Relaxed structures: ZnSn3

In ZnSn3, every Zn atom was replaced by Mg, Cu or Hg. Each began in the structure of ZnSn3, and the atoms and the lattice relaxed within its symmetry.

ZnSn3 (P63/mmc), unstable to distortion according to a learned potential, relaxed in PBEsol (VASP):
{"group": "P6_3/mmc", "cell": {"a": 6.414, "c": 5.335}, "sites": [["Sn", "6h", 0.1699, 0.3398, 0.25], ["Zn", "2d", "1/3", "2/3", 0.75]]}

ZnSn3 (P63/mmc), unstable to distortion according to a learned potential, relaxed in r2SCAN (VASP):
{"group": "P6_3/mmc", "cell": {"a": 6.452, "c": 5.393}, "sites": [["Sn", "6h", 0.17, 0.34, 0.25], ["Zn", "2d", "1/3", "2/3", 0.75]]}

ZnSn3 (P63/mmc), unstable to distortion according to a learned potential, relaxed in PBE+D3 (CP2K):
{"group": "P6_3/mmc", "cell": {"a": 6.539, "c": 5.451}, "sites": [["Sn", "6h", 0.1692, 0.3384, 0.25], ["Zn", "2d", "1/3", "2/3", 0.75]]}

MgSn3 (P63/mmc), relaxed in PBEsol (VASP):
{"group": "P6_3/mmc", "cell": {"a": 6.515, "c": 5.42}, "sites": [["Mg", "2d", "1/3", "2/3", 0.75], ["Sn", "6h", 0.168, 0.336, 0.25]]}

MgSn3 (P63/mmc), relaxed in r2SCAN (VASP):
{"group": "P6_3/mmc", "cell": {"a": 6.544, "c": 5.469}, "sites": [["Mg", "2d", "1/3", "2/3", 0.75], ["Sn", "6h", 0.1689, 0.3378, 0.25]]}

HgSn3 (P63/mmc), relaxed in PBEsol (VASP):
{"group": "P6_3/mmc", "cell": {"a": 6.551, "c": 5.493}, "sites": [["Hg", "2d", "1/3", "2/3", 0.75], ["Sn", "6h", 0.1672, 0.3344, 0.25]]}

HgSn3 (P63/mmc), relaxed in r2SCAN (VASP):
{"group": "P6_3/mmc", "cell": {"a": 6.62, "c": 5.574}, "sites": [["Hg", "2d", "1/3", "2/3", 0.75], ["Sn", "6h", 0.1657, 0.3313, 0.25]]}

HgSn3 (P63/mmc), relaxed in PBE+D3 (CP2K):
{"group": "P6_3/mmc", "cell": {"a": 6.689, "c": 5.613}, "sites": [["Hg", "2d", "1/3", "2/3", 0.75], ["Sn", "6h", 0.1657, 0.3313, 0.25]]}

MgSn3 (P63/mmc), held on the lattice of ZnSn3, relaxed in PBEsol (VASP):
{"group": "P6_3/mmc", "cell": {"a": 6.414, "c": 5.335}, "sites": [["Mg", "2d", "1/3", "2/3", 0.75], ["Sn", "6h", 0.1681, 0.3363, 0.25]]}

MgSn3 (P63/mmc), held on the lattice of ZnSn3, relaxed in r2SCAN (VASP):
{"group": "P6_3/mmc", "cell": {"a": 6.451, "c": 5.394}, "sites": [["Mg", "2d", "1/3", "2/3", 0.75], ["Sn", "6h", 0.1688, 0.3376, 0.25]]}

MgSn3 (P63/mmc), held on the lattice of ZnSn3, relaxed in PBE+D3 (CP2K):
{"group": "P6_3/mmc", "cell": {"a": 6.539, "c": 5.451}, "sites": [["Mg", "2d", "1/3", "2/3", 0.75], ["Sn", "6h", 0.1683, 0.3366, 0.25]]}
